Computed properties of Mg4ZnCdAs4 (Cm)

Mg4ZnCdAs4 was modelled from Ca2CdAs2 (Cmc21) by replacing 50% of the Cd by Zn in an ordered pattern, then replacing Ca by Mg.

Method
We optimised the atoms and lattice with plane-wave PBEsol in our DFT code, keeping the symmetry. We then ran the hybrid HSE06 (our DFT code) on the result. For comparison we relaxed it with the machine-learned potential PET-OMat-S.

Computing times, on virtual CPUs of a shared AMD EPYC server
Method | k-points | One run
PBEsol (our DFT code) | 6×4×6 | 78 s on 1 CPU
r2SCAN (GPAW) | 6×4×6 | not given
HSE06 (our DFT code) | 4×2×4 | 67 s on 2 CPUs
PBEsol0 (VASP) | 4×2×4 | not given
PET-OMat-S | n/a | under 1 s on 1 CPU
One run is the wall time to compute the 10-atom cell from scratch, at fixed geometry with those k-points, plus any analysis of its bands, orbitals and charges, which differs between methods.

Structure
data_Mg4ZnCdAs4
_symmetry_space_group_name_H-M 'Cm'
_symmetry_Int_Tables_number 8
_cell_length_a 15.356
_cell_length_b 4.007
_cell_length_c 6.636
_cell_angle_alpha 90
_cell_angle_beta 90.65
_cell_angle_gamma 90
loop_
_atom_site_label
_atom_site_fract_x
_atom_site_fract_y
_atom_site_fract_z
Mg1 0.9582 0 0.4916
Mg2 0.0448 0 0.9893
Mg3 0.801 0 0.8589
Mg4 0.1947 0 0.362
As1 0.8059 0 0.2783
As2 0.186 0 0.7679
As3 0.5696 0 0.283
As4 0.4386 0 0.7679
Zn1 0.5994 0 0.6602
Cd1 0.4019 0 0.1595

Properties
Property | PBEsol | HSE06 | PET-OMat-S
Band gap (eV) | 0.34 | 0.89 | n/a
Formation energy (eV/atom) | −0.391 | n/a | −0.375
Volume per atom (Å³) | 20.42 | n/a | 21.31
Bulk modulus (GPa) | 54 | n/a | n/a

In PBEsol the gap is indirect; the valence edge is mainly As p. The hybrid PBEsol0 in the program VASP disagrees on the band gap, giving 1.41 eV. VdW-DF2 in the program VASP has no result, as its relaxation didn't settle in 14 steps.

Stability
At 0 K, PBEsol finds no imaginary vibration at the zone centre, though PET-OMat-S finds almost no stiffness against one strain.